HfSnS2Te2 (P3m1)

The starting structure is that of SnS2 (P6_3mc), with half of the Sn replaced by Hf and half of the S replaced by Te in one ordered arrangement.

VASP relaxed the cell in PBE+D3(BJ), with PBE PAW potentials (S, Sn_d, Te, Hf_pv), a 450 eV cutoff, Gaussian smearing of 0.1 eV.

Computing times, on virtual CPUs of a shared server
Method | k-points | One run
PBE+D3(BJ) (VASP) | 12×12×3 | 2 min on 1 CPU
One run is the wall time to compute the 6-atom cell from scratch, at fixed geometry with those k-points, plus any analysis of its bands, orbitals and charges, which differs between methods.

The density of states is a broadened average over interpolated bands, and can be 20% or more from the value at the Fermi level itself. The formation energy's elemental references include the S8 molecule.

{"space_group": "P3m1 (No. 156)", "abc_angstrom": [3.793, 3.793, 12.678], "angles": [90, 90, 120], "sites": [["S", "1a", 0, 0, 0.0104], ["S", "1a", 0, 0, 0.4954], ["Sn", "1b", 0.3333, 0.6667, 0.6096], ["Te", "1c", 0.6667, 0.3333, 0.7618], ["Te", "1b", 0.3333, 0.6667, 0.2609], ["Hf", "1c", 0.6667, 0.3333, 0.1119]]}

Formation energy (eV/atom): PBE+D3(BJ) gives −0.729
Volume per atom (Å³): PBE+D3(BJ) gives 26.33
Density of states at E_F (states/eV per atom): PBE+D3(BJ) gives 0.28

It has no band gap in PBE+D3(BJ).